Relaxed structures: LiMg14BiO16

Biaxial strain was applied to LiMg14BiO16 in the (001) plane. Positive strain is tensile. The atoms and the rest of the lattice relaxed, so that the only stress is the imposed one.

LiMg14BiO16 (P4/mmm), relaxed in PBEsol (VASP):
{"group": "P4/mmm", "cell": {"a": 8.583, "c": 4.316}, "sites": [["Bi", "1c", 0.5, 0.5, 0], ["Li", "1a", 0, 0, 0], ["Mg", "2f", 0, 0.5, 0], ["Mg", "4j", 0.237, 0.237, 0], ["Mg", "4m", 0, 0.2412, 0.5], ["Mg", "4o", 0.2334, 0.5, 0.5], ["O", "1b", 0, 0, 0.5], ["O", "1d", 0.5, 0.5, 0.5], ["O", "2e", 0, 0.5, 0.5], ["O", "4k", 0.2522, 0.2522, 0.5], ["O", "4l", 0, 0.2558, 0], ["O", "4n", 0.2335, 0.5, 0]]}

LiMg14BiO16 (P4/mmm), -2% biaxial strain in the (001) plane, relaxed in PBEsol (VASP):
{"group": "P4/mmm", "cell": {"a": 8.411, "c": 4.376}, "sites": [["Bi", "1c", 0.5, 0.5, 0], ["Li", "1a", 0, 0, 0], ["Mg", "2f", 0, 0.5, 0], ["Mg", "4j", 0.2374, 0.2374, 0], ["Mg", "4m", 0, 0.2423, 0.5], ["Mg", "4o", 0.2354, 0.5, 0.5], ["O", "1b", 0, 0, 0.5], ["O", "1d", 0.5, 0.5, 0.5], ["O", "2e", 0, 0.5, 0.5], ["O", "4k", 0.2528, 0.2528, 0.5], ["O", "4l", 0, 0.2549, 0], ["O", "4n", 0.2329, 0.5, 0]]}

LiMg14BiO16 (P4/mmm), -1% biaxial strain in the (001) plane, relaxed in PBEsol (VASP):
{"group": "P4/mmm", "cell": {"a": 8.497, "c": 4.345}, "sites": [["Bi", "1c", 0.5, 0.5, 0], ["Li", "1a", 0, 0, 0], ["Mg", "2f", 0, 0.5, 0], ["Mg", "4j", 0.2372, 0.2372, 0], ["Mg", "4m", 0, 0.2418, 0.5], ["Mg", "4o", 0.2344, 0.5, 0.5], ["O", "1b", 0, 0, 0.5], ["O", "1d", 0.5, 0.5, 0.5], ["O", "2e", 0, 0.5, 0.5], ["O", "4k", 0.2525, 0.2525, 0.5], ["O", "4l", 0, 0.2554, 0], ["O", "4n", 0.2332, 0.5, 0]]}

LiMg14BiO16 (P4/mmm), +1% biaxial strain in the (001) plane, relaxed in PBEsol (VASP):
{"group": "P4/mmm", "cell": {"a": 8.669, "c": 4.289}, "sites": [["Bi", "1c", 0.5, 0.5, 0], ["Li", "1a", 0, 0, 0], ["Mg", "2f", 0, 0.5, 0], ["Mg", "4j", 0.2368, 0.2368, 0], ["Mg", "4m", 0, 0.2406, 0.5], ["Mg", "4o", 0.2323, 0.5, 0.5], ["O", "1b", 0, 0, 0.5], ["O", "1d", 0.5, 0.5, 0.5], ["O", "2e", 0, 0.5, 0.5], ["O", "4k", 0.2518, 0.2518, 0.5], ["O", "4l", 0, 0.2563, 0], ["O", "4n", 0.2338, 0.5, 0]]}

LiMg14BiO16 (P4/mmm), +2% biaxial strain in the (001) plane, relaxed in PBEsol (VASP):
{"group": "P4/mmm", "cell": {"a": 8.755, "c": 4.263}, "sites": [["Bi", "1c", 0.5, 0.5, 0], ["Li", "1a", 0, 0, 0], ["Mg", "2f", 0, 0.5, 0], ["Mg", "4j", 0.2366, 0.2366, 0], ["Mg", "4m", 0, 0.2399, 0.5], ["Mg", "4o", 0.2312, 0.5, 0.5], ["O", "1b", 0, 0, 0.5], ["O", "1d", 0.5, 0.5, 0.5], ["O", "2e", 0, 0.5, 0.5], ["O", "4k", 0.2513, 0.2513, 0.5], ["O", "4l", 0, 0.2567, 0], ["O", "4n", 0.2341, 0.5, 0]]}

LiMg14BiO16 (P4/mmm), +2% biaxial strain in the (001) plane, other dimensions held, relaxed in PBEsol (VASP):
{"group": "P4/mmm", "cell": {"a": 8.755, "c": 4.316}, "sites": [["Bi", "1c", 0.5, 0.5, 0], ["Li", "1a", 0, 0, 0], ["Mg", "2f", 0, 0.5, 0], ["Mg", "4j", 0.2364, 0.2364, 0], ["Mg", "4m", 0, 0.2402, 0.5], ["Mg", "4o", 0.2315, 0.5, 0.5], ["O", "1b", 0, 0, 0.5], ["O", "1d", 0.5, 0.5, 0.5], ["O", "2e", 0, 0.5, 0.5], ["O", "4k", 0.2512, 0.2512, 0.5], ["O", "4l", 0, 0.2568, 0], ["O", "4n", 0.2342, 0.5, 0]]}
